Ca2RuAu3O6 (C2/m)

This crystal was derived from Ca2RuAg3O6 (C2/m) by replacing Ag by Au.

Method
The geometry is from r2SCAN (VASP, 520 eV cutoff) under symmetry constraints. Single-point runs followed with optPBE-vdW (VASP). Values from PBEsol (Quantum ESPRESSO) and the machine-learned potential MACE-MPA-0 follow a separate relaxation.

Computing times, on virtual CPUs of a shared Intel Xeon server
Method | k-points | One run
r2SCAN (VASP) | 7×7×5 | not given
r2SCAN (GPAW) | 7×7×5 | 20 min on 8 CPUs
PBEsol (Quantum ESPRESSO) | 7×7×5 | not given
optPBE-vdW (VASP) | 7×7×5 | not given
HSE06 (VASP) | 4×4×3 | not given
MACE-MPA-0 | n/a | under 1 s on 1 CPU
PBEsol+DMFT (w2dynamics) | 8×8×6 | not given
One run is the wall time to compute the 12-atom cell from scratch, at fixed geometry with those k-points, plus any analysis of its bands, orbitals and charges, which differs between methods. DMFT's k-points and times are for primitive cells, which can have fewer atoms, and one run covers its bands and all the iterations of its loop.

r2SCAN tends to overstate a metal's moments. r2SCAN often misses the gap of magnetic compounds like this one. optPBE-vdW is a nonlocal van der Waals functional whose exchange was fitted to molecular dimers. The density of states is a broadened average over interpolated bands, and can be 20% or more from the value at the Fermi level itself. The spins were started parallel, and another order may lie lower.

Properties
Method | Formation energy (eV/atom) | Spin moment per atom (μB) | Volume per atom (Å³) | Density of states within 0.4 eV of E_F (states/eV per atom)
r2SCAN | −1.531 | 0.25 | 15.02 | 0.25
PBEsol | n/a | 0.18 | n/a | 0.41
MACE-MPA-0 | −1.424 | n/a | 15.21 | n/a
optPBE-vdW | n/a | 0.20 | n/a | 0.42

It has no band gap in r2SCAN. Dynamical mean-field theory (PBEsol+DMFT in w2dynamics; U = 4.8 eV and J = 0.62 eV on Ru d; a static U of 8 eV on O p) describes the paramagnet at 600 K. Such results depend on U and J, and a gap is typically 0.6 eV off. The paramagnet is an insulator, whose states are 7% Ru d just below the gap and 76% just above. It has a gap of about 0.8 eV and unscreened d moments of up to 2.5 μB.

Stability
At 0 K, MACE-MPA-0 finds a vibration that is very soft or unstable.

Structure
Monoclinic, C2/m (No. 12), with a = 5.822 Å, b = 10.148 Å, c = 6.427 Å, β = 108.4°
O 4i (0.153, 0, 0.329), 8j (0.083, 0.3557, 0.329)
Ca 4h (0, 0.1667, 1/2)
Ru 2d (0, 1/2, 1/2)
Au 2a (0, 0, 0), 4g (0, 0.3545, 0)